Relaxed structures: SrMg2Pt

The amount of In in SrMg2Pt was varied, by putting it in place of one Mg atom (site 2 of 2) in cells of 32, 16 and 8 atoms. In each cell the atoms and the lattice relaxed.

SrMg2Pt (R3m), relaxed in HSE06:
{"group": "R3m", "cell": {"a": 4.647, "c": 17.04}, "sites": [["Mg", "3a", 0, 0, 0.5294], ["Mg", "3a", 0, 0, 0.8035], ["Pt", "3a", 0, 0, 0.1869], ["Sr", "3a", 0, 0, 0]]}

In substituting for Mg (site 2 of 2) in SrMg2Pt (R3m), 6.25% In, relaxed in r2SCAN:
{"group": "R3m", "cell": {"a": 9.288, "c": 33.86}, "sites": [["In", "3a", 0, 0, 0.7204], ["Mg", "3a", 0, 0, 0.0979], ["Mg", "3a", 0, 0, 0.2381], ["Mg", "3a", 0, 0, 0.6006], ["Mg", "9b", 0.0025, 0.5012, 0.2346], ["Mg", "9b", 0.0052, 0.5026, 0.5979], ["Mg", "9b", 0.1673, 0.3346, 0.0724], ["Mg", "9b", 0.1754, 0.3509, 0.4309], ["Pt", "3a", 0, 0, 0.4053], ["Pt", "3a", 0, 0, 0.9069], ["Pt", "9b", 0.0007, 0.5004, 0.9065], ["Pt", "9b", 0.1679, 0.3358, 0.7412], ["Sr", "3a", 0, 0, 0.002], ["Sr", "3a", 0, 0, 0.4987], ["Sr", "9b", 0.0153, 0.5077, 0.9996], ["Sr", "9b", 0.1692, 0.3383, 0.834]]}

In substituting for Mg (site 2 of 2) in SrMg2Pt (R3m), 6.25% In, relaxed in PBEsol:
{"group": "R3m", "cell": {"a": 9.254, "c": 33.079}, "sites": [["In", "3a", 0, 0, 0.2813], ["Mg", "3a", 0, 0, 0.3974], ["Mg", "3a", 0, 0, 0.7618], ["Mg", "3a", 0, 0, 0.9013], ["Mg", "9b", 0.0015, 0.5008, 0.2612], ["Mg", "9b", 0.0193, 0.5097, 0.9012], ["Mg", "9b", 0.1681, 0.3361, 0.0995], ["Mg", "9b", 0.1697, 0.3395, 0.7344], ["Pt", "3a", 0, 0, 0.0938], ["Pt", "3a", 0, 0, 0.5955], ["Pt", "9b", 0.0019, 0.5009, 0.5931], ["Pt", "9b", 0.1671, 0.3343, 0.4277], ["Sr", "3a", 0, 0, 0.501], ["Sr", "3a", 0, 0, 0.9979], ["Sr", "9b", 0.007, 0.5035, 0.4991], ["Sr", "9b", 0.1757, 0.3514, 0.3335]]}

In substituting for Mg (site 2 of 2) in SrMg2Pt (R3m), 6.25% In, relaxed in HSE06:
{"group": "R3m", "cell": {"a": 9.313, "c": 33.95}, "sites": [["In", "3a", 0, 0, 0.2786], ["Mg", "3a", 0, 0, 0.3993], ["Mg", "3a", 0, 0, 0.7623], ["Mg", "3a", 0, 0, 0.9023], ["Mg", "9b", 0.0007, 0.5003, 0.2609], ["Mg", "9b", 0.0162, 0.5081, 0.9025], ["Mg", "9b", 0.1679, 0.3357, 0.0986], ["Mg", "9b", 0.169, 0.3381, 0.7355], ["Pt", "3a", 0, 0, 0.093], ["Pt", "3a", 0, 0, 0.5943], ["Pt", "9b", 0.0019, 0.5009, 0.5923], ["Pt", "9b", 0.1671, 0.3341, 0.4269], ["Sr", "3a", 0, 0, 0.5011], ["Sr", "3a", 0, 0, 0.9981], ["Sr", "9b", 0.0046, 0.5023, 0.4996], ["Sr", "9b", 0.174, 0.3479, 0.3337]]}

In substituting for Mg (site 2 of 2) in SrMg2Pt (R3m), 12.5% In, relaxed in r2SCAN:
{"group": "R3m", "cell": {"a": 9.306, "c": 16.877}, "sites": [["In", "3a", 0, 0, 0.4459], ["Mg", "3a", 0, 0, 0.2011], ["Mg", "9b", 0.0094, 0.5047, 0.1942], ["Mg", "9b", 0.1673, 0.3346, 0.8104], ["Pt", "3a", 0, 0, 0.8126], ["Pt", "9b", 0.0022, 0.5011, 0.8153], ["Sr", "3a", 0, 0, 0.0025], ["Sr", "9b", 0.1722, 0.3444, 0.333]]}

In substituting for Mg (site 2 of 2) in SrMg2Pt (R3m), 12.5% In, relaxed in PBEsol:
{"group": "R3m", "cell": {"a": 9.267, "c": 16.511}, "sites": [["In", "3a", 0, 0, 0.4443], ["Mg", "3a", 0, 0, 0.2045], ["Mg", "9b", 0.009, 0.5045, 0.1964], ["Mg", "9b", 0.1675, 0.3349, 0.8092], ["Pt", "3a", 0, 0, 0.8111], ["Pt", "9b", 0.0016, 0.5008, 0.8135], ["Sr", "3a", 0, 0, 0.0031], ["Sr", "9b", 0.1729, 0.3459, 0.3334]]}

In substituting for Mg (site 2 of 2) in SrMg2Pt (R3m), 12.5% In, relaxed in HSE06:
{"group": "R3m", "cell": {"a": 9.336, "c": 16.895}, "sites": [["In", "3a", 0, 0, 0.449], ["Mg", "3a", 0, 0, 0.2002], ["Mg", "9b", 0.0078, 0.5039, 0.1943], ["Mg", "9b", 0.1674, 0.3348, 0.8102], ["Pt", "3a", 0, 0, 0.8133], ["Pt", "9b", 0.0019, 0.5009, 0.8147], ["Sr", "3a", 0, 0, 0.0025], ["Sr", "9b", 0.1716, 0.3432, 0.3327]]}

In substituting for Mg (site 2 of 2) in SrMg2Pt (R3m), 25% In, relaxed in r2SCAN:
8
Lattice="-4.6744 0 0 2.3372 -4.0481 0 -2.3372 -1.3494 11.2182" pbc="T T T"
Sr -2.337 -4.048 0.005
Mg 0 -2.699 2.282
Pt -2.337 -4.048 3.152
Mg -2.337 -1.349 3.261
Sr 0 -2.699 5.584
Mg -2.337 -1.349 7.942
Pt -4.674 -2.699 8.661
In -2.337 -4.048 9.044

In substituting for Mg (site 2 of 2) in SrMg2Pt (R3m), 25% In, relaxed in PBEsol:
8
Lattice="-4.6562 0 0 2.3281 -4.0324 0 -2.3281 -1.3441 10.9638" pbc="T T T"
Mg 0 -2.688 2.187
Pt -2.328 -4.032 3.103
Mg -2.328 -1.344 3.207
Sr 0 -2.688 5.456
Mg -2.328 -1.344 7.727
Pt -4.656 -2.688 8.504
In -2.328 -4.032 8.848
Sr -2.328 -1.344 10.957

In substituting for Mg (site 2 of 2) in SrMg2Pt (R3m), 25% In, relaxed in HSE06:
8
Lattice="-4.7003 0 0 2.3501 -4.0705 0 -2.3501 -1.3568 11.161" pbc="T T T"
Mg 0 -2.714 2.285
Pt -2.35 -4.071 3.137
Mg -2.35 -1.357 3.242
Sr -4.7 -2.714 5.584
Mg -2.35 -1.357 7.924
Pt -4.7 -2.714 8.661
In -2.35 -4.071 8.909
Sr -2.35 -1.357 11.147
